Relaxed structures: Sc6P2As3Sb

In Sc6P2As3Sb, one P atom in 6 was replaced by Ge or Sn. All runs used one cell of 36 atoms, in which the atoms and the lattice relaxed.

Ge substituting for P in Sc6P2As3Sb (C2/m), 1 in 6, relaxed in r2SCAN:
36
Lattice="-1.7588 3.8825 7.6127 -8.4732 5.8235 0.0214 -8.4741 -5.8248 0.0216" pbc="T T T"
Sc -5.701 -1.944 0.73
Sc -5.69 1.942 0.729
Sc -14.171 0.001 0.758
As -11.557 0.009 1.307
As -3.079 1.934 1.288
As -11.559 3.88 1.31
Sc -8.875 -3.882 2.057
Sc -8.881 -0.003 2.052
Sc -8.875 3.882 2.051
P -6.217 0 2.571
P -14.692 1.944 2.59
P -6.219 3.879 2.566
Sc -12.087 -1.967 3.209
Sc -3.627 0.002 3.211
Sc -12.087 1.963 3.216
As -9.345 -1.945 3.826
As -9.344 1.944 3.822
As -9.361 5.822 3.826
Sc -6.61 1.946 4.422
Sc -15.084 3.877 4.446
Sc -6.647 5.823 4.425
Ge -12.481 -0.002 5.096
P -4.019 1.93 5.062
P -12.492 3.893 5.083
Sc -9.773 0 5.606
Sc -9.826 3.879 5.6
Sc -9.827 7.767 5.601
As -7.137 0 6.347
As -15.636 1.947 6.373
As -7.162 3.875 6.351
Sc -4.551 3.851 6.924
Sc -13.006 5.821 6.92
Sc -13.026 1.973 6.951
Sb -10.238 -1.938 7.632
Sb -10.238 1.937 7.632
Sb -10.229 5.822 7.632

Ge substituting for P in Sc6P2As3Sb (C2/m), 1 in 6, relaxed in PBEsol (doubtful: it relaxed to a cell whose proportions differ from the given one's by over 8%):
36
Lattice="-1.7352 3.8328 7.5195 -8.3663 5.7484 0.0199 -8.3682 -5.7512 0.0201" pbc="T T T"
Sc -5.629 -1.92 0.727
Sc -5.614 1.916 0.724
Sc -13.99 0 0.755
As -11.4 0.011 1.295
As -3.024 1.906 1.265
As -11.4 3.828 1.291
Sc -8.751 -3.833 2.036
Sc -8.758 -0.004 2.029
Sc -8.751 3.832 2.027
P -6.138 -0.001 2.536
P -6.138 3.83 2.534
P -14.504 1.917 2.558
Sc -11.929 -1.954 3.161
Sc -3.581 0.001 3.174
Sc -11.93 1.948 3.172
As -9.23 -1.92 3.778
As -9.228 1.918 3.772
As -9.245 5.747 3.777
Sc -6.528 1.92 4.363
Sc -14.895 3.827 4.386
Sc -6.577 5.748 4.366
Ge -12.323 -0.003 5.035
P -3.968 1.907 5
P -12.335 3.84 5.022
Sc -9.642 0 5.534
Sc -9.714 3.828 5.525
Sc -9.715 7.667 5.526
As -7.055 -0.001 6.27
As -15.452 1.921 6.294
As -7.084 3.826 6.273
Sc -4.5 3.788 6.84
Sc -12.842 5.746 6.828
Sc -12.87 1.96 6.868
Sb -10.111 -1.912 7.535
Sb -10.112 1.909 7.535
Sb -10.098 5.746 7.538

Ge substituting for P in Sc6P2As3Sb (C2/m), 1 in 6, relaxed in HSE06:
36
Lattice="-1.7568 3.8752 7.6001 -8.4593 5.8136 0.0218 -8.4591 -5.8134 0.0226" pbc="T T T"
Sc -5.693 -1.94 0.731
Sc -5.682 1.939 0.73
Sc -14.147 0.001 0.759
As -11.535 0.01 1.305
As -3.073 1.93 1.289
As -11.538 3.873 1.309
Sc -8.864 -0.002 2.047
Sc -8.858 3.875 2.046
Sc -8.857 -3.874 2.053
P -6.208 0 2.567
P -14.669 1.943 2.585
P -6.211 3.871 2.561
Sc -12.069 -1.962 3.206
Sc -3.624 0.002 3.208
Sc -12.07 1.959 3.212
As -9.327 -1.942 3.82
As -9.327 1.942 3.815
As -9.346 5.812 3.82
Sc -6.597 1.943 4.415
Sc -15.056 3.871 4.438
Sc -6.633 5.813 4.418
Ge -12.458 -0.001 5.089
P -4.012 1.926 5.055
P -12.47 3.888 5.075
Sc -9.758 0.001 5.599
Sc -9.812 3.872 5.593
Sc -9.813 7.753 5.594
As -7.126 0 6.336
As -7.154 3.868 6.342
As -15.614 1.945 6.364
Sc -13.005 1.97 6.938
Sc -4.544 3.845 6.912
Sc -12.984 5.811 6.907
Sb -10.22 -1.934 7.621
Sb -10.221 1.935 7.62
Sb -10.213 5.811 7.62

Sn substituting for P in Sc6P2As3Sb (C2/m), 1 in 6, relaxed in r2SCAN:
36
Lattice="-1.7774 3.8991 7.6235 -8.5112 5.851 0.0321 -8.5124 -5.8528 0.0351" pbc="T T T"
Sc -5.751 -1.953 0.738
Sc -5.725 1.946 0.728
Sc -14.251 0.005 0.789
As -3.096 1.92 1.271
As -11.623 3.893 1.332
As -11.626 0.034 1.357
Sc -8.916 -3.899 2.069
Sc -8.921 -0.005 2.061
Sc -8.911 3.898 2.056
P -6.255 -0.003 2.577
P -14.766 1.955 2.616
P -6.252 3.897 2.575
Sc -12.131 -2.059 3.169
Sc -3.666 0.003 3.224
Sc -12.134 2.048 3.195
As -9.387 -1.958 3.84
As -9.384 1.956 3.833
As -9.436 5.848 3.833
Sc -6.641 1.957 4.425
Sc -6.781 5.85 4.425
Sc -15.154 3.891 4.466
Sn -12.521 -0.004 5.147
P -4.043 1.929 5.07
P -12.555 3.92 5.111
Sc -9.684 -0.001 5.644
Sc -9.875 3.895 5.62
Sc -9.876 7.803 5.622
As -7.13 -0.001 6.371
As -15.719 1.96 6.405
As -7.207 3.886 6.366
Sc -13.049 5.845 6.945
Sc -4.606 3.777 6.996
Sc -13.123 2.076 7.051
Sb -10.303 -1.943 7.647
Sb -10.307 1.937 7.644
Sb -10.279 5.846 7.653

Sn substituting for P in Sc6P2As3Sb (C2/m), 1 in 6, relaxed in PBEsol (doubtful: it relaxed to a cell whose proportions differ from the given one's by over 8%):
36
Lattice="-1.7529 3.8504 7.5268 -8.4039 5.779 0.0288 -8.4055 -5.7814 0.033" pbc="T T T"
Sc -5.677 -1.932 0.735
Sc -5.643 1.921 0.721
Sc -14.069 0.006 0.786
As -3.033 1.891 1.234
As -11.464 3.842 1.313
As -11.47 0.042 1.353
Sc -8.79 -3.852 2.049
Sc -8.799 -0.006 2.034
Sc -8.79 3.851 2.028
P -6.176 -0.004 2.539
P -6.17 3.851 2.541
P -14.576 1.928 2.585
Sc -11.972 -2.05 3.117
Sc -3.621 0.002 3.18
Sc -11.978 2.036 3.156
As -9.274 -1.933 3.789
As -9.269 1.93 3.78
As -9.325 5.775 3.778
Sc -6.557 1.93 4.362
Sc -14.964 3.846 4.403
Sc -6.711 5.777 4.363
P -3.991 1.905 5.003
P -12.397 3.872 5.046
Sn -12.359 -0.006 5.088
Sc -9.764 3.845 5.54
Sc -9.765 7.705 5.54
Sc -9.545 -0.001 5.568
As -7.038 -0.002 6.295
As -15.533 1.935 6.321
As -7.128 3.837 6.283
Sc -4.557 3.708 6.902
Sc -12.876 5.774 6.853
Sc -12.969 2.072 6.964
Sb -10.178 -1.915 7.543
Sb -10.182 1.907 7.541
Sb -10.14 5.773 7.554

Sn substituting for P in Sc6P2As3Sb (C2/m), 1 in 6, relaxed in HSE06:
36
Lattice="-1.7751 3.8927 7.6102 -8.4972 5.8418 0.0325 -8.4981 -5.8431 0.0357" pbc="T T T"
Sc -5.745 -1.95 0.739
Sc -5.715 1.944 0.729
Sc -14.229 0.004 0.791
As -3.088 1.917 1.27
As -11.603 3.887 1.331
As -11.605 0.036 1.355
Sc -8.892 3.893 2.05
Sc -8.898 -3.892 2.066
Sc -8.904 -0.006 2.055
P -6.245 -0.002 2.574
P -14.743 1.952 2.612
P -6.243 3.89 2.57
Sc -12.113 -2.054 3.167
Sc -3.663 0.004 3.22
Sc -12.117 2.042 3.193
As -9.37 -1.956 3.833
As -9.366 1.954 3.824
As -9.421 5.839 3.826
Sc -6.628 1.955 4.417
Sc -6.765 5.841 4.42
Sc -15.127 3.884 4.458
Sn -12.497 -0.004 5.141
P -4.036 1.924 5.061
P -12.534 3.916 5.101
Sc -9.669 0 5.634
Sc -9.862 3.887 5.612
Sc -9.863 7.792 5.614
As -7.118 -0.001 6.361
As -15.699 1.959 6.396
As -7.201 3.878 6.357
Sc -13.025 5.836 6.931
Sc -13.104 2.074 7.036
Sc -4.601 3.77 6.981
Sb -10.289 -1.938 7.633
Sb -10.293 1.933 7.631
Sb -10.261 5.837 7.64
